Relaxed structures: BaCd

The outermost plane of Ba on both faces of a (110) film of BaCd was replaced by Ca, Sr or Y. The film has 6 atoms in its cell. They relaxed, at the in-plane lattice that an earlier step gave it.

A (110) film of BaCd, about 9 Å thick, relaxed in PBEsol (VASP):
6
Lattice="4.1485 0 0 0 5.8668 0 0 0 18.8612" pbc="T T F"
Ba 0 2.933 6.472
Cd 2.074 0 6.712
Ba 0 0 9.431
Cd 2.074 2.933 9.431
Cd 2.074 0 12.15
Ba 0 2.933 12.389

A (110) film of BaCd, about 9 Å thick, relaxed in r2SCAN (VASP):
6
Lattice="4.1485 0 0 0 5.8668 0 0 0 18.8612" pbc="T T F"
Ba 0 2.933 6.383
Cd 2.074 0 6.642
Ba 0 0 9.431
Cd 2.074 2.933 9.431
Cd 2.074 0 12.219
Ba 0 2.933 12.478

A (110) film of BaCd, about 9 Å thick, with Ca for the outermost Ba, relaxed in PBEsol (VASP):
6
Lattice="4.1485 0 0 0 5.8668 0 0 0 18.9292" pbc="T T F"
Cd 2.074 0 6.722
Ca 0 2.933 6.879
Ba 0 0 9.465
Cd 2.074 2.933 9.465
Ca 0 2.933 12.05
Cd 2.074 0 12.208

A (110) film of BaCd, about 9 Å thick, with Ca for the outermost Ba, relaxed in r2SCAN (VASP):
6
Lattice="4.1485 0 0 0 5.8668 0 0 0 18.9292" pbc="T T F"
Cd 2.074 0 6.637
Ca 0 2.933 6.813
Ba 0 0 9.465
Cd 2.074 2.933 9.465
Ca 0 2.933 12.117
Cd 2.074 0 12.293

A (110) film of BaCd, about 9 Å thick, with Sr for the outermost Ba, relaxed in PBEsol (VASP):
6
Lattice="4.1485 0 0 0 5.8668 0 0 0 18.9292" pbc="T T F"
Cd 2.074 0 6.698
Sr 0 2.933 6.671
Ba 0 0 9.465
Cd 2.074 2.933 9.465
Cd 2.074 0 12.231
Sr 0 2.933 12.258

A (110) film of BaCd, about 9 Å thick, with Sr for the outermost Ba, relaxed in r2SCAN (VASP):
6
Lattice="4.1485 0 0 0 5.8668 0 0 0 18.9292" pbc="T T F"
Cd 2.074 0 6.628
Sr 0 2.933 6.605
Ba 0 0 9.465
Cd 2.074 2.933 9.465
Cd 2.074 0 12.301
Sr 0 2.933 12.324

A (110) film of BaCd, about 9 Å thick, with Y for the outermost Ba, relaxed in PBEsol (VASP):
6
Lattice="4.1485 0 0 0 5.8668 0 0 0 18.9292" pbc="T T F"
Cd 2.074 0 6.733
Y 0 2.933 7.084
Ba 0 0 9.465
Cd 2.074 2.933 9.465
Y 0 2.933 11.845
Cd 2.074 0 12.196

A (110) film of BaCd, about 9 Å thick, with Y for the outermost Ba, relaxed in r2SCAN (VASP):
6
Lattice="4.1485 0 0 0 5.8668 0 0 0 18.9292" pbc="T T F"
Cd 2.074 0 6.652
Y 0 2.933 7.018
Ba 0 0 9.465
Cd 2.074 2.933 9.465
Y 0 2.933 11.911
Cd 2.074 0 12.277
